Relaxed structures: MgZn5S5Se

One point defect at a time was put into MgZn5S5Se: S vacancy (site 4 of 5); Zn vacancy (site 1 of 5). The perfect cell has 36 atoms. Its lattice was held, and the atoms relaxed.

MgZn5S5Se (Cm), relaxed in PBEsol:
{"group": "Cm", "cell": {"a": 16.817, "b": 3.851, "c": 7.701, "beta": 103.17}, "sites": [["Mg", "2a", 0.329, 0, 0.1738], ["S", "2a", 0.0826, 0, 0.2969], ["S", "2a", 0.0871, 0, 0.7873], ["S", "2a", 0.2402, 0.5, 0.1226], ["S", "2a", 0.25, 0.5, 0.6207], ["S", "2a", 0.42, 0, 0.4672], ["Se", "2a", 0.4201, 0, 0.9541], ["Zn", "2a", 0.0004, 0, 0.5044], ["Zn", "2a", 0.0092, 0, 0.0007], ["Zn", "2a", 0.1628, 0.5, 0.3369], ["Zn", "2a", 0.1672, 0.5, 0.8271], ["Zn", "2a", 0.3315, 0, 0.6583]]}

A neutral S vacancy (site 4 of 5) in MgZn5S5Se (Cm), 36-atom cell, relaxed in r2SCAN:
35
Lattice="1.7734 -3.874 -7.54 8.4491 1.937 0.006 -1.7734 -7.7479 7.54" pbc="T T T"
Zn 7.135 -3.875 -6.245
S 8.366 -1.916 -5.806
Zn 3.905 -5.816 -4.965
Zn 4.008 -1.885 -4.922
S 5.306 -3.882 -4.715
S 2.075 -5.714 -3.486
S 2.164 -1.913 -3.472
Zn 9.057 -1.793 -3.492
Zn 6.054 -4.276 -2.601
Zn 6.678 -0.3 -2.41
S 7.622 -5.872 -2.261
Mg 3.124 -5.841 -1.294
Mg 3.229 -1.88 -1.292
S 4.739 -0.023 -0.964
S 4.594 -7.734 -0.91
S 4.573 -3.885 -0.928
Zn 8.199 -1.791 -0.522
Zn 8.333 -5.772 0.017
Zn 8.309 -9.635 0.095
Se 1.182 -5.687 0.3
Se 1.257 -1.928 0.311
Se 1.326 -9.647 0.355
Zn 5.304 -7.749 1.339
Zn 5.36 -3.845 1.316
S 6.674 -1.92 1.466
S 6.613 -5.802 1.619
Zn 2.26 -5.819 2.556
S 3.546 -3.849 2.851
S 3.618 -7.762 2.973
Zn -0.852 -3.84 3.625
Zn -0.876 -7.706 3.772
S 0.439 -5.775 4.021
Zn 4.511 -3.952 5.005
S 5.838 -5.834 5.366
Mg 1.5 -5.85 6.221

A neutral S vacancy (site 4 of 5) in MgZn5S5Se (Cm), 36-atom cell, relaxed in PBEsol:
35
Lattice="1.7624 -3.8514 -7.4963 8.4085 1.9257 0.0087 -1.7624 -7.7029 7.4963" pbc="T T T"
Zn 7.1 -3.853 -6.204
S 8.32 -1.906 -5.758
Zn 3.881 -5.781 -4.928
Zn 3.984 -1.877 -4.888
S 5.276 -3.86 -4.692
S 2.048 -5.671 -3.474
S 2.141 -1.907 -3.459
Zn 8.987 -1.781 -3.446
Zn 6.037 -4.243 -2.586
Zn 6.651 -0.296 -2.408
S 7.594 -5.842 -2.25
Mg 3.109 -5.81 -1.291
Mg 3.214 -1.865 -1.287
S 4.743 -0.026 -0.96
S 4.587 -7.69 -0.898
S 4.562 -3.862 -0.917
Zn 8.156 -1.783 -0.526
Zn 8.289 -5.738 0.017
Zn 8.259 -9.58 0.104
Se 1.167 -5.647 0.304
Se 1.241 -1.921 0.312
Se 1.316 -9.593 0.356
Zn 5.28 -7.707 1.338
Zn 5.335 -3.822 1.312
S 6.648 -1.91 1.45
S 6.58 -5.77 1.614
Zn 2.254 -5.785 2.544
S 3.529 -3.824 2.837
S 3.601 -7.719 2.964
Zn -0.846 -3.814 3.598
Zn -0.869 -7.661 3.749
S 0.434 -5.739 3.989
Zn 4.496 -3.928 4.975
S 5.815 -5.803 5.339
Mg 1.502 -5.822 6.182

A neutral Zn vacancy (site 1 of 5) in MgZn5S5Se (Cm), 36-atom cell, spin-polarized, relaxed in r2SCAN:
35
Lattice="1.7734 -3.874 -7.54 8.4491 1.937 0.006 -1.7734 -7.7479 7.54" pbc="T T T"
Zn 7.145 -3.826 -6.237
S 8.422 -1.932 -5.906
Zn 4.003 -5.789 -4.975
Zn 4.003 -1.951 -4.97
S 5.348 -3.868 -4.678
Zn 9.337 -1.929 -3.799
S 2.192 -5.81 -3.496
S 2.192 -1.929 -3.502
Zn 6.288 -3.866 -2.523
S 7.567 -5.819 -2.241
S 7.577 -1.931 -2.219
Mg 3.212 -5.821 -1.298
Mg 3.169 -1.904 -1.28
S 4.585 -7.771 -0.927
S 4.574 -3.857 -0.924
S 4.609 0.001 -0.92
Zn 8.292 -5.871 -0.017
Zn 8.298 -1.878 0.009
Se 1.263 -5.816 0.344
Se 1.219 -9.782 0.361
Se 1.217 -1.833 0.364
Zn 5.362 -7.794 1.291
Zn 5.321 -3.871 1.294
S 6.598 -5.813 1.575
S 6.605 -1.935 1.612
Zn 2.249 -5.816 2.58
S 3.558 -7.76 2.841
S 3.544 -3.866 2.844
Zn 7.537 -5.817 3.731
Zn -0.874 -3.876 3.743
S 0.417 -5.82 4.021
Zn 4.545 -7.709 5.012
Zn 4.537 -3.923 5.013
S 5.82 -5.812 5.262
Mg 1.398 -5.84 6.249

A neutral Zn vacancy (site 1 of 5) in MgZn5S5Se (Cm), 36-atom cell, spin-polarized, relaxed in PBEsol (doubtful):
35
Lattice="1.7624 -3.8514 -7.4963 8.4085 1.9257 0.0087 -1.7624 -7.7029 7.4963" pbc="T T T"
Zn 7.106 -3.781 -6.18
S 8.412 -1.925 -5.911
Zn 3.978 -5.755 -4.973
Zn 3.977 -1.945 -4.962
S 5.316 -3.85 -4.64
Zn 9.272 -1.916 -3.802
S 2.176 -5.773 -3.493
S 2.177 -1.923 -3.491
Zn 6.265 -3.838 -2.501
S 7.537 -5.788 -2.222
S 7.545 -1.909 -2.199
Mg 3.2 -5.786 -1.298
Mg 3.141 -1.888 -1.259
S 4.585 -7.721 -0.915
S 4.566 -3.83 -0.91
S 4.602 0.003 -0.904
Zn 8.258 -5.877 -0.008
Zn 8.256 -1.833 0.015
Se 1.242 -5.78 0.345
Se 1.174 -9.824 0.351
Se 1.165 -1.722 0.352
Zn 5.341 -7.774 1.301
Zn 5.306 -3.852 1.292
S 6.571 -5.791 1.572
S 6.575 -1.916 1.61
Zn 2.241 -5.785 2.568
S 3.536 -7.718 2.826
S 3.529 -3.843 2.824
Zn 7.5 -5.787 3.721
Zn -0.862 -3.854 3.723
S 0.416 -5.788 3.999
Zn 4.526 -7.652 4.981
Zn 4.523 -3.91 4.977
S 5.815 -5.777 5.269
Mg 1.388 -5.798 6.238
